Orthorhombic KNiVF6 from first principles

The starting structure is that of CsCuMnF6 (Imma), with Mn replaced by Ni, Cu replaced by V, and Cs replaced by K.

VASP relaxed the atoms and the lattice in PBE+U, with PBE PAW potentials (F, K_sv, V_pv, Ni_pv), a 520 eV cutoff, Gaussian smearing of 0.05 eV, U = 3.25 eV on V d, U = 6.2 eV on Ni d and 4×4×4 k-points along the computed cell's own vectors. r2SCAN was run once at that geometry, with no U, from the same starting spins. The spins are collinear and spin–orbit coupling is left out, so no moment has an orbital part. An atom's moment is the part within a sphere round it, so the atoms' moments needn't add up to the cell's. In a test, such moments on V to Ni lay typically 0.2 to 0.4 μB from measured ordered moments. In a test, a search of spin orders like the one below ended with antiparallel spins for three in four known antiferromagnets, and with parallel ones for seven in eight ferromagnets.

Computing times, on virtual CPUs of a shared server
Method | k-points | Work | Runs | Total CPU time
PBE+U (VASP) | 4×4×4 | 1 cell of 18 atoms, relaxed | 7 | 8.2 h
r2SCAN (VASP) | 4×4×4 | 1 cell of 18 atoms, fixed geometry | 1 | 1.9 h
A total includes any relaxation, mostly from another method's geometry, and further runs for band edges, spin states, other properties or references, whose cells and meshes can differ.

A machine-learned potential finds that the relaxed structure, once disturbed, distorts and gains about 8 meV per atom or more. The PBE+U formation energy is against the pure elements, each relaxed by the same method but with no U on V or Ni. It includes the fitted corrections of Wang et al. (2021) that the Materials Project uses: −0.462 eV for each F, −1.700 eV for each V and −2.541 eV for each Ni. In a test on known compounds, such values lay typically 0.05 eV per atom from measured enthalpies, and over 0.18 in one case of ten. It doesn't show whether the crystal is stable against other compounds.

Property | Method and value
Net spin moment of the 18-atom cell | PBE+U gives 0.00 μB, r2SCAN gives 0.00 μB
Formation energy | PBE+U gives −2.925 eV/atom
Volume | PBE+U gives 15.74 Å³ per atom

In PBE+U the state given has antiparallel spins that cancel, and a gap at the computed k-points. Its spins started with sizes of 3 μB on V and 3 μB on Ni. The crystal was first relaxed from a start with parallel spins, and two other patterns of signs were then tried at that geometry. The lower lay 9 meV per atom of Ni or V below the first state, so it was relaxed in its turn and is the one given. The first had parallel spins, with a net moment of 8.00 μB for this cell. So small a difference leaves the true order open. The relaxation kept the symmetry of the atoms and their starting spins. Any distortions of under 0.02 Å were then averaged out.

The crystal is orthorhombic, Imma (No. 74), with a = 7.244 Å, b = 7.515 Å, c = 10.407 Å. These and the sites are of the conventional cell, and the computed one has 18 atoms.

Element | Site | Position | Spin moment in PBE+U (μB) | Spin moment in r2SCAN (μB)
F | 4e | 0, 1/4, 0.6715 | −0.05 | −0.07
F | 4e | 0, 1/4, 0.0675 | 0.01 | 0.02
F | 16j | 0.1955, 0.5496, 0.1236 | −0.02 | −0.03
K | 4e | 0, 1/4, 0.4065 | 0.00 | 0.00
V | 4a | 0, 0, 0 | 1.89 | 1.84
Ni | 4d | 1/4, 1/4, 3/4 | −1.84 | −1.76